Relaxed structures: Pr3Tl

One point defect at a time was put into Pr3Tl: Pr vacancy; Tl vacancy; Pr interstitial. The perfect cell has 32 atoms. Its lattice was held, and the atoms relaxed.

Pr3Tl (Pm-3m), spin-polarized, relaxed in PBEsol:
{"group": "Pm-3m", "cell": {"a": 4.721}, "sites": [["Pr", "3c", 0, 0.5, 0.5], ["Tl", "1a", 0, 0, 0]]}

Pr3Tl (Pm-3m), spin-polarized, relaxed in r2SCAN:
{"group": "Pm-3m", "cell": {"a": 5.013}, "sites": [["Pr", "3c", 0, 0.5, 0.5], ["Tl", "1a", 0, 0, 0]]}

A neutral Tl vacancy in Pr3Tl (Pm-3m), 32-atom cell, spin-polarized, relaxed in PBEsol:
{"group": "Pm-3m", "cell": {"a": 9.443}, "sites": [["Pr", "12i", 0, 0.2465, 0.2465], ["Pr", "12j", 0.2502, 0.2502, 0.5], ["Tl", "1b", 0.5, 0.5, 0.5], ["Tl", "3c", 0, 0.5, 0.5], ["Tl", "3d", 0, 0, 0.5]]}
